Crystal record: MgAg8In2 (C2/m)

The starting structure is a calculated one from the Alexandria database (agm003515786).

How was it computed?
VASP relaxed the cell in r2SCAN, with PBE PAW potentials (Mg, Ag, In_d), a 450 eV cutoff, Gaussian smearing of 0.1 eV. A copy was also relaxed with PBEsol (VASP) and the machine-learned potential PET-OMat-S.

Computing times, on virtual CPUs of a shared AMD EPYC server
Method | k-points | One run
r2SCAN (VASP) | 8×5×8 | not given
r2SCAN (GPAW) | 8×5×8 | 15 min on 8 CPUs
PBEsol (VASP) | 8×5×8 | not given
MS-PBEl (VASP) | 8×5×8 | not given
PET-OMat-S | n/a | under 1 s on 1 CPU
One run is the wall time to compute the 11-atom cell from scratch, at fixed geometry with those k-points, plus any analysis of its bands, orbitals and charges, which differs between methods.

The density of states is a broadened average over interpolated bands, and can be 20% or more from the value at the Fermi level itself.

What does the calculation predict?
Property | r2SCAN | PBEsol | PET-OMat-S
Formation energy (eV/atom) | −0.072 | −0.097 | −0.091
Volume per atom (Å³) | 18.23 | 17.64 | 18.84
Bulk modulus (GPa) | n/a | n/a | 73
Density of states within 0.4 eV of E_F (states/eV per atom) | 0.27 | 0.27 | n/a
Highest phonon at Γ (cm⁻¹) | n/a | 231 | 206

It has no band gap in r2SCAN.

What is known of its stability?
At 0 K, PBEsol finds no imaginary vibration at the zone centre.

Where are the atoms?
Monoclinic, C2/m (No. 12), with a = 15.119 Å, b = 4.119 Å, c = 6.710 Å, β = 106.3°
Mg 2a (0, 0, 0)
Ag 4i (0.0885, 0, 0.452), 4i (0.8222, 0, 0.084), 4i (0.6341, 0, 0.183), 4i (0.4567, 0, 0.269)
In 4i (0.2773, 0, 0.349)